Relaxed structures: Pt2AgZn

Films of Pt2AgZn with (110) faces were cut to different thicknesses. Each has the bulk's composition, and bare surfaces. The in-plane lattice was held at the bulk's, and all atoms relaxed.

The (110) surface of Pt2AgZn (P4/mmm), 4.0 Å film, relaxed in PBE:
8
Lattice="7.6106 0 0 0 4.0476 0 0 0 15.0238" pbc="T T F"
Zn 0 2.024 6.269
Ag 3.805 2.024 6.49
Pt 1.629 0 6.624
Pt 5.982 0 6.624
Pt 1.629 2.024 8.399
Pt 5.982 2.024 8.399
Ag 3.805 0 8.534
Zn 0 0 8.755

The (110) surface of Pt2AgZn (P4/mmm), 6.1 Å film, relaxed in PBE:
12
Lattice="7.6106 0 0 0 4.0476 0 0 0 17.0476" pbc="T T F"
Zn 0 2.024 6.387
Ag 3.805 2.024 6.417
Pt 1.677 0 6.614
Pt 5.933 0 6.614
Zn 0 0 8.524
Ag 3.805 0 8.524
Pt 1.762 2.024 8.524
Pt 5.848 2.024 8.524
Pt 1.677 0 10.433
Pt 5.933 0 10.433
Ag 3.805 2.024 10.631
Zn 0 2.024 10.66

The (110) surface of Pt2AgZn (P4/mmm), 8.1 Å film, relaxed in PBE:
16
Lattice="7.6106 0 0 0 4.0476 0 0 0 19.0714" pbc="T T F"
Zn 0 2.024 6.406
Ag 3.805 2.024 6.41
Pt 1.649 0 6.63
Pt 5.961 0 6.63
Ag 3.805 0 8.47
Pt 1.768 2.024 8.525
Pt 5.843 2.024 8.525
Zn 0 0 8.603
Pt 1.768 0 10.546
Pt 5.843 0 10.546
Zn 0 2.024 10.468
Ag 3.805 2.024 10.601
Pt 1.649 2.024 12.441
Pt 5.961 2.024 12.441
Zn 0 0 12.666
Ag 3.805 0 12.661
